Relaxed structures: PdAuZn

Biaxial strain was applied to PdAuZn in the (001) plane. Positive strain is tensile. The atoms and the rest of the lattice relaxed, so that the only stress is the imposed one.

PdAuZn (I4mm), relaxed in LDA (GPAW):
{"group": "I4mm", "cell": {"a": 2.938, "c": 10.08}, "sites": [["Au", "2a", 0, 0, 0.6884], ["Pd", "2a", 0, 0, 0.998], ["Zn", "2a", 0, 0, 0.3528]]}

PdAuZn (I4mm), relaxed in MS-PBEl (VASP):
{"group": "I4mm", "cell": {"a": 2.909, "c": 10.629}, "sites": [["Au", "2a", 0, 0, 0.6861], ["Pd", "2a", 0, 0, 0.0004], ["Zn", "2a", 0, 0, 0.3527]]}

PdAuZn (I4mm), relaxed in r2SCAN+SOC (our DFT code):
{"group": "I4mm", "cell": {"a": 2.94, "c": 10.504}, "sites": [["Au", "2a", 0, 0, 0.6876], ["Pd", "2a", 0, 0, 0.9992], ["Zn", "2a", 0, 0, 0.3524]]}

PdAuZn (I4mm), relaxed in HSE12s (our DFT code) (doubtful: it relaxed to a cell whose proportions differ from the given one's by over 8%):
{"group": "I4mm", "cell": {"a": 3.038, "c": 10.021}, "sites": [["Au", "2a", 0, 0, 0.6875], ["Pd", "2a", 0, 0, 0.998], ["Zn", "2a", 0, 0, 0.3538]]}

PdAuZn (I4mm), relaxed in HSE06 (our DFT code):
{"group": "I4mm", "cell": {"a": 3.03, "c": 10.057}, "sites": [["Au", "2a", 0, 0, 0.6877], ["Pd", "2a", 0, 0, 0.9982], ["Zn", "2a", 0, 0, 0.3533]]}

PdAuZn (I4mm), +0.75% biaxial strain in the (001) plane, relaxed in r2SCAN (our DFT code):
{"group": "I4mm", "cell": {"a": 2.967, "c": 10.349}, "sites": [["Au", "2a", 0, 0, 0.6881], ["Pd", "2a", 0, 0, 0.9983], ["Zn", "2a", 0, 0, 0.3528]]}

PdAuZn (I4mm), +0.75% biaxial strain in the (001) plane, relaxed in PBEsol (our DFT code):
{"group": "I4mm", "cell": {"a": 2.932, "c": 10.393}, "sites": [["Au", "2a", 0, 0, 0.6872], ["Pd", "2a", 0, 0, 0.9997], ["Zn", "2a", 0, 0, 0.3522]]}

PdAuZn (I4mm), +0.75% biaxial strain in the (001) plane, relaxed in LDA (GPAW):
{"group": "I4mm", "cell": {"a": 2.96, "c": 9.954}, "sites": [["Au", "2a", 0, 0, 0.6886], ["Pd", "2a", 0, 0, 0.9978], ["Zn", "2a", 0, 0, 0.3528]]}

PdAuZn (I4mm), +0.75% biaxial strain in the (001) plane, relaxed in MS-PBEl (VASP):
{"group": "I4mm", "cell": {"a": 2.93, "c": 10.52}, "sites": [["Au", "2a", 0, 0, 0.6865], ["Pd", "2a", 0, 0, 0.0001], ["Zn", "2a", 0, 0, 0.3526]]}

PdAuZn (I4mm), +0.75% biaxial strain in the (001) plane, relaxed in r2SCAN+SOC (our DFT code):
{"group": "I4mm", "cell": {"a": 2.964, "c": 10.329}, "sites": [["Au", "2a", 0, 0, 0.6882], ["Pd", "2a", 0, 0, 0.9987], ["Zn", "2a", 0, 0, 0.3523]]}

PdAuZn (I4mm), +0.75% biaxial strain in the (001) plane, relaxed in HSE12s (our DFT code):
{"group": "I4mm", "cell": {"a": 3.06, "c": 9.915}, "sites": [["Au", "2a", 0, 0, 0.6875], ["Pd", "2a", 0, 0, 0.9978], ["Zn", "2a", 0, 0, 0.3539]]}

PdAuZn (I4mm), +0.75% biaxial strain in the (001) plane, relaxed in HSE06 (our DFT code):
{"group": "I4mm", "cell": {"a": 3.054, "c": 9.947}, "sites": [["Au", "2a", 0, 0, 0.6878], ["Pd", "2a", 0, 0, 0.998], ["Zn", "2a", 0, 0, 0.3534]]}

PdAuZn (I4mm), +1.5% biaxial strain in the (001) plane, relaxed in r2SCAN (our DFT code):
{"group": "I4mm", "cell": {"a": 2.989, "c": 10.203}, "sites": [["Au", "2a", 0, 0, 0.6884], ["Pd", "2a", 0, 0, 0.998], ["Zn", "2a", 0, 0, 0.3527]]}

PdAuZn (I4mm), +1.5% biaxial strain in the (001) plane, relaxed in PBEsol (our DFT code):
{"group": "I4mm", "cell": {"a": 2.954, "c": 10.227}, "sites": [["Au", "2a", 0, 0, 0.6878], ["Pd", "2a", 0, 0, 0.9993], ["Zn", "2a", 0, 0, 0.3522]]}

PdAuZn (I4mm), +1.5% biaxial strain in the (001) plane, relaxed in LDA (GPAW):
{"group": "I4mm", "cell": {"a": 2.982, "c": 9.829}, "sites": [["Au", "2a", 0, 0, 0.6888], ["Pd", "2a", 0, 0, 0.9976], ["Zn", "2a", 0, 0, 0.3528]]}

PdAuZn (I4mm), +1.5% biaxial strain in the (001) plane, relaxed in MS-PBEl (VASP):
{"group": "I4mm", "cell": {"a": 2.952, "c": 10.385}, "sites": [["Au", "2a", 0, 0, 0.687], ["Pd", "2a", 0, 0, 0], ["Zn", "2a", 0, 0, 0.3522]]}

PdAuZn (I4mm), +1.5% biaxial strain in the (001) plane, relaxed in r2SCAN+SOC (our DFT code):
{"group": "I4mm", "cell": {"a": 2.986, "c": 10.184}, "sites": [["Au", "2a", 0, 0, 0.6885], ["Pd", "2a", 0, 0, 0.9984], ["Zn", "2a", 0, 0, 0.3522]]}

PdAuZn (I4mm), +1.5% biaxial strain in the (001) plane, relaxed in HSE12s (our DFT code):
{"group": "I4mm", "cell": {"a": 3.083, "c": 9.801}, "sites": [["Au", "2a", 0, 0, 0.6875], ["Pd", "2a", 0, 0, 0.9977], ["Zn", "2a", 0, 0, 0.354]]}

PdAuZn (I4mm), +1.5% biaxial strain in the (001) plane, relaxed in HSE06 (our DFT code):
{"group": "I4mm", "cell": {"a": 3.076, "c": 9.836}, "sites": [["Au", "2a", 0, 0, 0.6878], ["Pd", "2a", 0, 0, 0.9979], ["Zn", "2a", 0, 0, 0.3535]]}

PdAuZn (I4mm), +2.25% biaxial strain in the (001) plane, relaxed in r2SCAN (our DFT code):
{"group": "I4mm", "cell": {"a": 3.011, "c": 10.076}, "sites": [["Au", "2a", 0, 0, 0.6886], ["Pd", "2a", 0, 0, 0.9978], ["Zn", "2a", 0, 0, 0.3528]]}

PdAuZn (I4mm), +2.25% biaxial strain in the (001) plane, relaxed in PBEsol (our DFT code):
{"group": "I4mm", "cell": {"a": 2.976, "c": 10.081}, "sites": [["Au", "2a", 0, 0, 0.6881], ["Pd", "2a", 0, 0, 0.999], ["Zn", "2a", 0, 0, 0.3521]]}

PdAuZn (I4mm), +2.25% biaxial strain in the (001) plane, relaxed in LDA (GPAW):
{"group": "I4mm", "cell": {"a": 3.004, "c": 9.712}, "sites": [["Au", "2a", 0, 0, 0.6888], ["Pd", "2a", 0, 0, 0.9975], ["Zn", "2a", 0, 0, 0.3529]]}

PdAuZn (I4mm), +2.25% biaxial strain in the (001) plane, relaxed in MS-PBEl (VASP):
{"group": "I4mm", "cell": {"a": 2.974, "c": 10.197}, "sites": [["Au", "2a", 0, 0, 0.6882], ["Pd", "2a", 0, 0, 0.0001], ["Zn", "2a", 0, 0, 0.3509]]}

PdAuZn (I4mm), +2.25% biaxial strain in the (001) plane, relaxed in r2SCAN+SOC (our DFT code):
{"group": "I4mm", "cell": {"a": 3.008, "c": 10.055}, "sites": [["Au", "2a", 0, 0, 0.6887], ["Pd", "2a", 0, 0, 0.9983], ["Zn", "2a", 0, 0, 0.3522]]}

PdAuZn (I4mm), +2.25% biaxial strain in the (001) plane, relaxed in HSE12s (our DFT code):
{"group": "I4mm", "cell": {"a": 3.106, "c": 9.69}, "sites": [["Au", "2a", 0, 0, 0.6874], ["Pd", "2a", 0, 0, 0.9976], ["Zn", "2a", 0, 0, 0.3542]]}

PdAuZn (I4mm), +2.25% biaxial strain in the (001) plane, relaxed in HSE06 (our DFT code):
{"group": "I4mm", "cell": {"a": 3.099, "c": 9.722}, "sites": [["Au", "2a", 0, 0, 0.6877], ["Pd", "2a", 0, 0, 0.9978], ["Zn", "2a", 0, 0, 0.3537]]}

PdAuZn (I4mm), +2.25% biaxial strain in the (001) plane, other dimensions held, relaxed in r2SCAN (our DFT code):
{"group": "I4mm", "cell": {"a": 3.011, "c": 10.513}, "sites": [["Au", "2a", 0, 0, 0.688], ["Pd", "2a", 0, 0, 0.9977], ["Zn", "2a", 0, 0, 0.3535]]}

PdAuZn (I4mm), +2.25% biaxial strain in the (001) plane, other dimensions held, relaxed in PBEsol (our DFT code):
{"group": "I4mm", "cell": {"a": 2.976, "c": 10.528}, "sites": [["Au", "2a", 0, 0, 0.687], ["Pd", "2a", 0, 0, 0.9994], ["Zn", "2a", 0, 0, 0.3528]]}

PdAuZn (I4mm), +2.25% biaxial strain in the (001) plane, other dimensions held, relaxed in LDA (GPAW):
{"group": "I4mm", "cell": {"a": 3.004, "c": 10.085}, "sites": [["Au", "2a", 0, 0, 0.6886], ["Pd", "2a", 0, 0, 0.9973], ["Zn", "2a", 0, 0, 0.3533]]}

PdAuZn (I4mm), +2.25% biaxial strain in the (001) plane, other dimensions held, relaxed in MS-PBEl (VASP):
{"group": "I4mm", "cell": {"a": 2.974, "c": 10.631}, "sites": [["Au", "2a", 0, 0, 0.6868], ["Pd", "2a", 0, 0, 0.0003], ["Zn", "2a", 0, 0, 0.3521]]}

PdAuZn (I4mm), +2.25% biaxial strain in the (001) plane, other dimensions held, relaxed in r2SCAN+SOC (our DFT code):
{"group": "I4mm", "cell": {"a": 3.008, "c": 10.491}, "sites": [["Au", "2a", 0, 0, 0.6881], ["Pd", "2a", 0, 0, 0.9982], ["Zn", "2a", 0, 0, 0.3529]]}

PdAuZn (I4mm), +2.25% biaxial strain in the (001) plane, other dimensions held, relaxed in HSE12s (our DFT code) (doubtful: it relaxed to a cell whose proportions differ from the given one's by over 8%):
{"group": "I4mm", "cell": {"a": 3.106, "c": 10.018}, "sites": [["Au", "2a", 0, 0, 0.6873], ["Pd", "2a", 0, 0, 0.9971], ["Zn", "2a", 0, 0, 0.3548]]}

PdAuZn (I4mm), +2.25% biaxial strain in the (001) plane, other dimensions held, relaxed in HSE06 (our DFT code):
{"group": "I4mm", "cell": {"a": 3.099, "c": 10.053}, "sites": [["Au", "2a", 0, 0, 0.6876], ["Pd", "2a", 0, 0, 0.9974], ["Zn", "2a", 0, 0, 0.3542]]}
